Crystal record: VMoPt4 (Pmmm)

This crystal was modelled from NbMoPt4 (Pmmm) by replacing Nb by V.

The geometry is from r2SCAN (500 eV cutoff) under symmetry constraints. Values from the hybrid HISS, PBEsol and the machine-learned potential PET-MAD-S 1.6 follow a separate relaxation.

Computing times, on virtual CPUs of a shared AMD EPYC server
Method | k-points | One run
r2SCAN | 14×10×5 | 82 s on 1 CPU
PBEsol | 14×10×5 | 54 s on 1 CPU
HISS | 11×8×4 | 80 s on 4 CPUs
PET-MAD-S 1.6 | n/a | under 1 s on 1 CPU
One run is the wall time to compute the 6-atom cell from scratch, at fixed geometry with those k-points, plus any analysis of its bands, orbitals and charges, which differs between methods.

HISS tends to make a metal's bands too wide and its moments too large, so a GGA is often nearer to measurement. HISS is a doubly range-separated hybrid on PBE, with exact exchange only at middle range. The density of states is a broadened average over interpolated bands, and can be 20% or more from the value at the Fermi level itself.

{"space_group": "Pmmm (No. 47)", "abc_angstrom": [2.736, 3.898, 8.307], "angles": [90, 90, 90], "sites": [["V", "1a", 0, 0, 0], ["Mo", "1h", 0.5, 0.5, 0.5], ["Pt", "2q", 0, 0, 0.3354], ["Pt", "2t", 0.5, 0.5, 0.1604]]}

Property | r2SCAN | HISS | PBEsol | PET-MAD-S 1.6
Formation energy (eV/atom) | −0.491 | n/a | −0.485 | −0.484
Volume per atom (Å³) | 14.77 | 14.44 | 14.54 | 14.80
Bulk modulus (GPa) | n/a | n/a | 292 | 231
Density of states at E_F (states/eV per atom) | 0.62 | 0.41 | 0.65 | n/a
Shear modulus (GPa) | n/a | n/a | 144 | 114
Debye temperature from elasticity (K) | n/a | n/a | 389 | 346
Highest phonon at Γ (cm⁻¹) | 228 | n/a | 232 | 229

It has no band gap in r2SCAN, and the states at the Fermi level are mainly Pt d, V d and Mo d. It has none in HISS either.

At 0 K, r2SCAN finds no imaginary vibration at the zone centre, though PET-MAD-S 1.6 finds it unstable, with imaginary vibration in a supercell of 48 atoms (down to 70i cm⁻¹).